Crystal record: TlGaTe2 (R-3m)

This crystal was built from InGaTe2 (R-3m; itself made from InTe by substitution) by replacing In by Tl.

Method
VASP relaxed the cell in PBEsol, with PBE PAW potentials (Ga_d, Te, Tl_d), a 450 eV cutoff, Gaussian smearing of 0.1 eV. A copy was also relaxed with the machine-learned potential PET-OMat-S.

Computing times, on virtual CPUs of a shared server
Method | k-points | One run
PBEsol (VASP) | 10×10×10 | 88 s on 1 CPU
r2SCAN (VASP) | 10×10×10 | 7.4 min on 1 CPU
PET-OMat-S | n/a | under 1 s on 1 CPU
One run is the wall time to compute the 4-atom cell from scratch, at fixed geometry with those k-points, plus any analysis of its bands, orbitals and charges, which differs between methods.

The plasma energy is the unscreened one, from the bands' slopes on the Fermi surface, which was sampled on a fine grid of its own, and not on the k-mesh. It is not the plasmon's energy, which is shifted by transitions between bands. Among metals that have been measured, Drude fits to optical data mostly come within 10% of such values for simple and noble metals. They are up to about 40% lower for transition metals and their compounds, and lower still for strongly correlated ones. The mean over directions is a root mean square. Spin-orbit coupling can matter with Tl: in tests on metals with 5d elements, it lowered the plasma energy by 5% typically and 17% at most. The product ρλ of resistivity and mean free path follows from the Fermi surface alone, which was sampled on a fine grid of its own, and not on the k-mesh. It assumes one mean free path λ for all electrons, and gives neither ρ nor λ by itself. The smaller it is, the less resistivity a thin film's or wire's surfaces add. As a guide to real films it is rough: among metals that have been measured, fits to resistivity against thickness match it for some, and are larger for most, at times tenfold. The mean over directions is a harmonic one. Spin-orbit coupling can matter with Tl: in tests on W and Pt, it raised ρλ by 10 to 25%.

Structure
{"space_group": "R-3m (No. 166, hexagonal axes)", "abc_angstrom": [4.151, 4.151, 22.544], "angles": [90, 90, 120], "sites": [["Ga", "3a", 0, 0, 0], ["Tl", "3b", 0, 0, 0.5], ["Te", "6c", 0, 0, 0.2641]]}

Properties
Method | Formation energy (eV/atom) | Volume per atom (Å³) | Drude plasma energy (mean over directions), in eV | Resistivity times mean free path, ρλ (mean over directions), in 10⁻¹⁶ Ω m²
PBEsol | −0.203 | 28.03 | 4.13 | 22.0
PET-OMat-S | −0.216 | 30.39 | n/a | n/a

It has no band gap in PBEsol.

Experiment
A sample of this composition has been made, with a cell that fits I4/mcm (quoted by Panich, 2008).

Stability
At 0 K, PBEsol finds no imaginary vibration at the zone centre.